Relaxed structures: RuNi

Biaxial strain was applied to RuNi in the (0001) plane. Positive strain is tensile. Indices refer to the conventional cell of the ordered crystal (R-3m). On the cubic axes of the simpler crystal in which Ni and Ru aren't told apart, (0001) is of the type {111}. The atoms and the rest of the lattice relaxed, so that the only stress is the imposed one.

RuNi (R-3m), -1.6% biaxial strain in the (0001) plane, relaxed in LDA (Quantum ESPRESSO) (doubtful):
{"group": "R-3m", "cell": {"a": 2.528, "c": 12.453}, "sites": [["Ni", "3b", 0, 0, 0.5], ["Ru", "3a", 0, 0, 0]]}

RuNi (R-3m), -0.8% biaxial strain in the (0001) plane, relaxed in LDA (Quantum ESPRESSO) (doubtful):
{"group": "R-3m", "cell": {"a": 2.549, "c": 12.385}, "sites": [["Ni", "3b", 0, 0, 0.5], ["Ru", "3a", 0, 0, 0]]}

RuNi (R-3m), +0.8% biaxial strain in the (0001) plane, relaxed in LDA (Quantum ESPRESSO) (doubtful):
{"group": "R-3m", "cell": {"a": 2.59, "c": 12.268}, "sites": [["Ni", "3b", 0, 0, 0.5], ["Ru", "3a", 0, 0, 0]]}

RuNi (R-3m), +1.6% biaxial strain in the (0001) plane, relaxed in LDA (Quantum ESPRESSO) (doubtful):
{"group": "R-3m", "cell": {"a": 2.611, "c": 12.205}, "sites": [["Ni", "3b", 0, 0, 0.5], ["Ru", "3a", 0, 0, 0]]}

RuNi (R-3m), +1.6% biaxial strain in the (0001) plane, other dimensions held, relaxed in LDA (Quantum ESPRESSO) (doubtful):
{"group": "R-3m", "cell": {"a": 2.611, "c": 12.325}, "sites": [["Ni", "3b", 0, 0, 0.5], ["Ru", "3a", 0, 0, 0]]}
